CoAg2Cu (P3m1)

The starting structure is that of Ag (P6_3/mmc), with 1/4 of the Ag replaced by Co and 1/4 of the Ag replaced by Cu in one ordered arrangement.

Structure relaxed by r2SCAN in our DFT code. Also run on that structure: LDA (VASP). Relaxed separately: PBEsol (our DFT code) and the machine-learned potential MACE-MPA-0.

Computing times, on virtual CPUs of a shared AMD EPYC server
Method | k-points | One run
r2SCAN (our DFT code) | 15×15×1 | 2.1 min on 2 CPUs
r2SCAN (VASP) | 15×15×1 | not given
PBEsol (our DFT code) | 15×15×1 | 1.8 min on 1 CPU
LDA (VASP) | 15×15×1 | not given
MS-PBEl (VASP) | 15×15×1 | not given
r2SCAN (our DFT code, second run) | 15×15×1 | 70 s on 2 CPUs
MACE-MPA-0 | n/a | under 1 s on 1 CPU
PBEsol+DMFT (w2dynamics) | 14×14×2 | not given
One run is the wall time to compute the 12-atom cell from scratch, at fixed geometry with those k-points, plus any analysis of its bands, orbitals and charges, which differs between methods. DMFT's k-points and times are for primitive cells, which can have fewer atoms, and one run covers its bands and all the iterations of its loop.

r2SCAN tends to overstate a metal's moments. The density of states is a broadened average over interpolated bands, and can be 20% or more from the value at the Fermi level itself. The spins were started parallel, and another order may lie lower. The k-mesh alone can make changes of about 3% in the density of states, so its trend here is hardly resolved.

The crystal is trigonal (P3m1). Its primitive cell in POSCAR format:
CoAg2Cu
1.0
2.7362 0 0
-1.3681 2.3696 0
0 0 26.6442
Co Cu Ag
3 3 6
Direct
0 0 0.9862
0 0 0.1574
0.6667 0.3333 0.92
0.6667 0.3333 0.2312
0 0 0.846
0.3333 0.6667 0.7734
0.3333 0.6667 0.0724
0 0 0.3153
0 0 0.5028
0.3333 0.6667 0.4092
0.6667 0.3333 0.5962
0 0 0.6899

Property | r2SCAN | PBEsol | MACE-MPA-0 | LDA
Formation energy (eV/atom) | 0.199 | 0.201 | 0.198 | n/a
Bulk modulus (GPa) | n/a | 147 | 112 | n/a
Density of states within 0.4 eV of E_F (states/eV per atom) | 0.48 | 0.59 | n/a | 0.65

At 0 K, MACE-MPA-0 finds it unstable, with imaginary vibration in a supercell of 48 atoms (down to 67i cm⁻¹). In r2SCAN it is unstable against its elements.